Tetragonal AgReO4 from first principles

This crystal was built from CuReO4 (I41cd) by replacing Cu by Ag.

Structure relaxed by r2SCAN in our DFT code. Relaxed separately: the hybrid HSE06 (our DFT code) and PBEsol (our DFT code).

Computing times, on virtual CPUs of a shared AMD EPYC server
Method | k-points | One run
r2SCAN (our DFT code) | 3×3×3 | 83 s on 4 CPUs
PBEsol (our DFT code) | 3×3×3 | 1.7 min on 2 CPUs
r2SCAN+D3(BJ) (our DFT code) | 3×3×3 | 41 s on 4 CPUs
MVS (VASP) | 3×3×3 | not given
HSE06 (our DFT code) | 2×2×2 | 70 s on 6 CPUs
PBE0 (our DFT code) | 2×2×2 | 2.1 min on 6 CPUs
One run is the wall time to compute the 48-atom cell from scratch, at fixed geometry with those k-points, plus any analysis of its bands, orbitals and charges, which differs between methods. Semilocal runs correct the energies, forces and stresses of HSE06 (our DFT code) and PBE0 (our DFT code) for a coarse k-mesh, and a single run's time leaves them out.

The cell's proportions changed by 25% as it relaxed. Spin-orbit coupling is left out of the properties listed below, though the crystal holds Re. The HSE06 k-mesh is coarse, which can put its gap about 0.05 eV off.

data_AgReO4
_symmetry_space_group_name_H-M 'I41cd'
_symmetry_Int_Tables_number 110
_cell_length_a 13.1
_cell_length_b 13.1
_cell_length_c 9.357
_cell_angle_alpha 90
_cell_angle_beta 90
_cell_angle_gamma 90
loop_
_atom_site_label
_atom_site_fract_x
_atom_site_fract_y
_atom_site_fract_z
O1 0.3706 0.2577 0.1044
O2 0.1583 0.032 0.711
O3 0.1635 0.1655 0.0852
O4 0.3717 0.0433 0.082
Ag1 0.1959 0.37 0.0942
Re1 0.1555 0.098 0.2453

Property | Method and value
Band gap (eV) | r2SCAN gives 2.88, HSE06 gives 4.35, PBEsol gives 2.38
Formation energy (eV/atom) | r2SCAN gives −1.397, HSE06 gives −1.259, PBEsol gives −1.261
Volume per atom (Å³) | r2SCAN gives 16.73, HSE06 gives 18.45, PBEsol gives 16.73
Mean static permittivity | PBEsol gives 7.8
Bulk modulus (GPa) | r2SCAN gives 30, HSE06 gives 22, PBEsol gives 29

In r2SCAN the gap is direct; the valence edge is mainly Ag d and O p; the conduction edge is mainly Re d and O p. mBJ in the program VASP has no result, as it failed a test of convergence.

A sample of this composition has been made, with a cell that fits I41/a (Bura et al., 2026).

At 0 K, PBEsol finds no imaginary vibration at the zone centre.